Relaxed structures: Fe2CoPt5Ni2

One point defect at a time was put into Fe2CoPt5Ni2: Co vacancy; Pt vacancy (next to 6 Fe, 2 Ni and 4 Pt). The perfect cell has 40 atoms. Its lattice was held, and the atoms relaxed.

Fe2CoPt5Ni2 (P2/m), spin-polarized, relaxed in PBEsol:
{"group": "P2/m", "cell": {"a": 4.528, "b": 2.683, "c": 10.855, "beta": 95.91}, "sites": [["Co", "1g", 0.5, 0, 0.5], ["Fe", "2m", 0.2909, 0, 0.8979], ["Ni", "2m", 0.0987, 0, 0.3018], ["Pt", "1f", 0, 0.5, 0.5], ["Pt", "2n", 0.2059, 0.5, 0.0994], ["Pt", "2n", 0.4026, 0.5, 0.699]]}

Fe2CoPt5Ni2 (P2/m), spin-polarized, relaxed in r2SCAN:
{"group": "P2/m", "cell": {"a": 4.554, "b": 2.725, "c": 10.946, "beta": 94.85}, "sites": [["Co", "1g", 0.5, 0, 0.5], ["Fe", "2m", 0.283, 0, 0.8961], ["Ni", "2m", 0.1025, 0, 0.3024], ["Pt", "1f", 0, 0.5, 0.5], ["Pt", "2n", 0.211, 0.5, 0.0994], ["Pt", "2n", 0.3994, 0.5, 0.699]]}

A neutral Co vacancy in Fe2CoPt5Ni2 (P2/m), 40-atom cell, spin-polarized, relaxed in PBEsol:
{"group": "C2/m", "cell": {"a": 9.056, "b": 10.733, "c": 11.323, "beta": 107.52}, "sites": [["Co", "2d", 0, 0.5, 0.5], ["Co", "4h", 0, 0.2583, 0.5], ["Fe", "4i", 0.195, 0, 0.1025], ["Fe", "4i", 0.197, 0.5, 0.105], ["Fe", "8j", 0.1972, 0.2528, 0.1054], ["Ni", "4i", 0.1016, 0, 0.2994], ["Ni", "4i", 0.1048, 0.5, 0.3035], ["Ni", "8j", 0.1023, 0.2505, 0.3026], ["Pt", "8j", 0.0542, 0.1254, 0.901], ["Pt", "8j", 0.0548, 0.3753, 0.9015], ["Pt", "8j", 0.1437, 0.1243, 0.695], ["Pt", "8j", 0.1485, 0.3756, 0.6993], ["Pt", "8j", 0.2447, 0.1243, 0.4984]]}

A neutral Co vacancy in Fe2CoPt5Ni2 (P2/m), 40-atom cell, spin-polarized, relaxed in r2SCAN:
{"group": "C2/m", "cell": {"a": 9.108, "b": 10.901, "c": 11.494, "beta": 108.4}, "sites": [["Co", "2d", 0, 0.5, 0.5], ["Co", "4h", 0, 0.2547, 0.5], ["Fe", "4i", 0.1922, 0, 0.1042], ["Fe", "4i", 0.1951, 0.5, 0.1066], ["Fe", "8j", 0.1951, 0.2576, 0.1076], ["Ni", "4i", 0.0994, 0, 0.3018], ["Ni", "4i", 0.1018, 0.5, 0.3046], ["Ni", "8j", 0.1, 0.2511, 0.3033], ["Pt", "8j", 0.0548, 0.1255, 0.9013], ["Pt", "8j", 0.0582, 0.3753, 0.9014], ["Pt", "8j", 0.1452, 0.1235, 0.6946], ["Pt", "8j", 0.1515, 0.3752, 0.6998], ["Pt", "8j", 0.2461, 0.124, 0.4985]]}

A neutral Pt vacancy (next to 6 Fe, 2 Ni and 4 Pt) in Fe2CoPt5Ni2 (P2/m), 40-atom cell, spin-polarized, relaxed in PBEsol:
39
Lattice="-4.5278 5.3664 -0.0142 -4.5278 -5.3664 -0.0142 3.3753 0 10.8082" pbc="T T T"
Pt -3.747 -4.025 1.034
Fe -5.939 -2.692 1.041
Pt -3.706 -1.346 1.047
Pt -3.664 1.342 1.036
Pt -3.706 4.029 1.047
Fe -5.955 0.013 1.08
Fe -1.411 0.009 1.055
Fe -5.955 2.67 1.08
Ni -4.416 -2.678 3.245
Pt -6.684 -1.343 3.218
Pt -2.157 -1.34 3.232
Ni -4.417 0.007 3.238
Pt -6.691 1.342 3.223
Pt -2.143 1.342 3.241
Ni -4.417 2.677 3.238
Ni 0.112 -0.005 3.259
Co -2.842 -2.687 5.397
Pt -5.105 -1.339 5.386
Pt -0.578 -1.344 5.4
Co -2.84 0.007 5.392
Co 1.686 0.003 5.411
Pt -5.116 1.342 5.389
Pt -0.564 1.342 5.412
Co -2.84 2.677 5.392
Pt -3.51 -1.348 7.547
Ni -1.255 0 7.545
Pt -3.54 1.342 7.549
Ni -1.255 2.683 7.545
Ni -1.265 -2.699 7.58
Pt 1.018 -1.335 7.561
Ni -5.793 0.015 7.566
Pt 1.05 1.342 7.615
Fe 0.198 -2.718 9.689
Pt -1.985 -1.381 9.713
Fe -4.33 0.035 9.675
Fe 0.311 0.016 9.689
Pt -1.983 1.342 9.721
Fe 0.311 2.667 9.689
Pt -1.985 4.064 9.713

A neutral Pt vacancy (next to 6 Fe, 2 Ni and 4 Pt) in Fe2CoPt5Ni2 (P2/m), 40-atom cell, spin-polarized, relaxed in r2SCAN:
39
Lattice="-4.5537 5.4505 -0.0561 -4.5537 -5.4505 -0.0561 3.4941 0 10.9505" pbc="T T T"
Fe -5.918 -2.692 1.02
Pt -3.689 -1.371 1.02
Pt -3.571 1.363 0.954
Pt -3.689 4.096 1.02
Pt -3.753 -4.088 1.08
Fe -1.364 -0.033 1.077
Fe -5.935 0.082 1.055
Fe -5.935 2.643 1.055
Pt -6.666 -1.358 3.181
Pt -2.112 -1.367 3.237
Ni -4.387 0.023 3.228
Pt -6.703 1.363 3.228
Pt -2.11 1.363 3.242
Ni -4.387 2.702 3.228
Ni -4.397 -2.703 3.258
Ni 0.157 -0.022 3.314
Co -2.805 -2.726 5.442
Pt -5.074 -1.356 5.384
Pt -0.52 -1.369 5.44
Co -2.808 0.005 5.409
Pt -5.094 1.363 5.405
Co -2.808 2.72 5.409
Co 1.749 0.001 5.498
Pt -0.542 1.363 5.46
Ni -1.251 -2.755 7.64
Pt -3.472 -1.361 7.594
Pt 1.081 -1.365 7.65
Ni -5.804 0.03 7.584
Ni -1.219 -0.021 7.599
Pt -3.53 1.363 7.6
Ni -1.219 2.746 7.599
Pt 1.033 1.363 7.694
Fe -4.315 0.086 9.736
Fe 0.239 -2.811 9.792
Pt -1.927 -1.394 9.796
Fe 0.381 -0.026 9.757
Pt -1.911 1.363 9.784
Fe 0.381 2.751 9.757
Pt -1.927 4.119 9.796
